Relaxed structures: V6CrGe

One point defect at a time was put into V6CrGe: V vacancy; V-on-Cr antisite; Ge-on-Cr antisite. The perfect cell has 32 atoms. Its lattice was held, and the atoms relaxed.

V6CrGe (Pm-3), relaxed in r2SCAN+rVV10:
{"group": "Pm-3", "cell": {"a": 4.693}, "sites": [["Cr", "1a", 0, 0, 0], ["Ge", "1b", 0.5, 0.5, 0.5], ["V", "6g", 0, 0.2417, 0.5]]}

A neutral V vacancy in V6CrGe (Pm-3), 32-atom cell, relaxed in r2SCAN:
{"group": "Imm2", "cell": {"a": 9.409, "b": 9.409, "c": 9.409}, "sites": [["Cr", "4c", 0.2454, 0.5, 0.2487], ["Cr", "4c", 0.2455, 0.5, 0.7518], ["Ge", "4d", 0, 0.2471, 0.9994], ["Ge", "4d", 0, 0.2539, 0.5019], ["V", "2a", 0, 0, 0.1286], ["V", "2a", 0, 0, 0.369], ["V", "2a", 0, 0, 0.6286], ["V", "2a", 0, 0, 0.8735], ["V", "2b", 0, 0.5, 0.1024], ["V", "2b", 0, 0.5, 0.3688], ["V", "2b", 0, 0.5, 0.6506], ["V", "8e", 0.1281, 0.2535, 0.2489], ["V", "8e", 0.1305, 0.2443, 0.7504], ["V", "8e", 0.2459, 0.1232, 0.4992], ["V", "8e", 0.2482, 0.3812, 0.5026]]}

A neutral V vacancy in V6CrGe (Pm-3), 32-atom cell, relaxed in PBEsol:
{"group": "Imm2", "cell": {"a": 9.347, "b": 9.347, "c": 9.347}, "sites": [["Cr", "4c", 0.2451, 0.5, 0.7527], ["Cr", "4c", 0.2454, 0.5, 0.2489], ["Ge", "4d", 0, 0.2479, 0.9989], ["Ge", "4d", 0, 0.2536, 0.5016], ["V", "2a", 0, 0, 0.1284], ["V", "2a", 0, 0, 0.3689], ["V", "2a", 0, 0, 0.6294], ["V", "2a", 0, 0, 0.873], ["V", "2b", 0, 0.5, 0.1035], ["V", "2b", 0, 0.5, 0.3687], ["V", "2b", 0, 0.5, 0.6496], ["V", "8e", 0.1282, 0.253, 0.2487], ["V", "8e", 0.1306, 0.245, 0.7503], ["V", "8e", 0.246, 0.1229, 0.4995], ["V", "8e", 0.2483, 0.3811, 0.5025]]}

A neutral V vacancy in V6CrGe (Pm-3), 32-atom cell, relaxed in r2SCAN+rVV10:
{"group": "Imm2", "cell": {"a": 9.386, "b": 9.386, "c": 9.386}, "sites": [["Cr", "4c", 0.2452, 0.5, 0.7522], ["Cr", "4c", 0.2453, 0.5, 0.2487], ["Ge", "4d", 0, 0.2471, 0.9992], ["Ge", "4d", 0, 0.2539, 0.5019], ["V", "2a", 0, 0, 0.1287], ["V", "2a", 0, 0, 0.3691], ["V", "2a", 0, 0, 0.6285], ["V", "2a", 0, 0, 0.8734], ["V", "2b", 0, 0.5, 0.1016], ["V", "2b", 0, 0.5, 0.3688], ["V", "2b", 0, 0.5, 0.651], ["V", "8e", 0.128, 0.2535, 0.2488], ["V", "8e", 0.1304, 0.2444, 0.7504], ["V", "8e", 0.246, 0.1233, 0.4992], ["V", "8e", 0.2482, 0.3812, 0.5027]]}

A neutral V-on-Cr antisite in V6CrGe (Pm-3), 32-atom cell, relaxed in r2SCAN:
{"group": "Im-3", "cell": {"a": 9.409}, "sites": [["Cr", "6b", 0, 0, 0.5], ["Ge", "8c", 0.25, 0.25, 0.25], ["V", "2a", 0, 0, 0], ["V", "24g", 0, 0.1219, 0.2519], ["V", "24g", 0, 0.3797, 0.2501]]}

A neutral V-on-Cr antisite in V6CrGe (Pm-3), 32-atom cell, relaxed in PBEsol:
{"group": "Im-3", "cell": {"a": 9.347}, "sites": [["Cr", "6b", 0, 0, 0.5], ["Ge", "8c", 0.25, 0.25, 0.25], ["V", "2a", 0, 0, 0], ["V", "24g", 0, 0.1216, 0.252], ["V", "24g", 0, 0.3797, 0.2503]]}

A neutral V-on-Cr antisite in V6CrGe (Pm-3), 32-atom cell, relaxed in r2SCAN+rVV10:
{"group": "Im-3", "cell": {"a": 9.386}, "sites": [["Cr", "6b", 0, 0, 0.5], ["Ge", "8c", 0.25, 0.25, 0.25], ["V", "2a", 0, 0, 0], ["V", "24g", 0, 0.1219, 0.2519], ["V", "24g", 0, 0.3796, 0.2501]]}

A neutral Ge-on-Cr antisite in V6CrGe (Pm-3), 32-atom cell, relaxed in r2SCAN:
{"group": "Im-3", "cell": {"a": 9.409}, "sites": [["Cr", "6b", 0, 0, 0.5], ["Ge", "2a", 0, 0, 0], ["Ge", "8c", 0.25, 0.25, 0.25], ["V", "24g", 0, 0.122, 0.254], ["V", "24g", 0, 0.3781, 0.2526]]}

A neutral Ge-on-Cr antisite in V6CrGe (Pm-3), 32-atom cell, relaxed in PBEsol:
{"group": "Im-3", "cell": {"a": 9.347}, "sites": [["Cr", "6b", 0, 0, 0.5], ["Ge", "2a", 0, 0, 0], ["Ge", "8c", 0.25, 0.25, 0.25], ["V", "24g", 0, 0.1218, 0.2541], ["V", "24g", 0, 0.3784, 0.2523]]}

A neutral Ge-on-Cr antisite in V6CrGe (Pm-3), 32-atom cell, relaxed in r2SCAN+rVV10:
{"group": "Im-3", "cell": {"a": 9.386}, "sites": [["Cr", "6b", 0, 0, 0.5], ["Ge", "2a", 0, 0, 0], ["Ge", "8c", 0.25, 0.25, 0.25], ["V", "24g", 0, 0.122, 0.2538], ["V", "24g", 0, 0.3781, 0.2525]]}
